Li2TaO3 (C2/c)

This crystal was modelled from Li2TaO3 (C2/m) by rearranging the Li and Ta atoms into a pattern of space group C2/c.

The geometry is from r2SCAN (VASP, 520 eV cutoff) under symmetry constraints. Single-point runs followed with the hybrid HSE06 (VASP) and RPA@r2SCAN (VASP). Values from the machine-learned potential SevenNet-l3i5 follow a separate relaxation.

Computing times, on virtual CPUs of a shared AMD EPYC server
Method | k-points | One run
r2SCAN (VASP) | 8×8×7 | 3.5 min on 8 CPUs
SCAN+rVV10 (VASP) | 8×8×7 | 4.7 min on 4 CPUs
HSE06 (VASP) | 8×8×6 | 79 min on 16 CPUs
RPA@r2SCAN (VASP) | n/a | 2.8 h on 16 CPUs
SevenNet-l3i5 | n/a | 1.3 s on 1 CPU
One run is the wall time to compute the 12-atom cell from scratch, at fixed geometry with those k-points, plus any analysis of its bands, orbitals and charges, which differs between methods. HSE06 (VASP) takes its exact exchange from every second k-point along each axis. The RPA's time for a cell covers about twenty starts of its program, on the primitive cell and several k-meshes, which count as one run.

A machine-learned potential finds that this structure, once disturbed, distorts and gains at least 21 meV per atom. The RPA's numerical error is about 5 meV per atom in a crystal with a clear gap and 15 in one without, or at times three times that, so it doesn't resolve smaller differences. HSE06 tends to make a metal's bands too wide and its moments too large, so a GGA is often nearer to measurement. The density of states is a broadened average over interpolated bands, and can be 20% or more from the value at the Fermi level itself.

Monoclinic, C2/c (No. 15), with a = 5.273 Å, b = 8.710 Å, c = 5.082 Å, β = 111.3°
Li 4e (0, 0.738, 1/4), 4e (0, 0.421, 1/4)
Ta 4e (0, 0.085, 1/4)
O 4d (1/4, 3/4, 0), 8f (0.257, 0.419, 0.000)

Formation energy (eV/atom): r2SCAN gives −2.575, RPA@r2SCAN gives −2.504, SevenNet-l3i5 gives −2.339
Volume per atom (Å³): r2SCAN gives 9.06, SevenNet-l3i5 gives 9.40
Density of states within 0.4 eV of E_F (states/eV per atom): r2SCAN gives 0.30, HSE06 gives 0.23

It has no band gap in r2SCAN, and the states at the Fermi level are mainly Ta d and O p. It has none in HSE06 either.

At 0 K, SevenNet-l3i5 finds it unstable, with imaginary vibration at the zone centre (down to 141i cm⁻¹). In r2SCAN another ordering, of space group C2/m, lies 42 meV/atom lower. In RPA@r2SCAN (VASP), at the r2SCAN geometry, another ordering, of space group C2/m, lies 42 meV/atom lower. Between two structures, the frozen 4f shell of Ta can add up to 5 meV per atom for each 1% by which their volumes differ.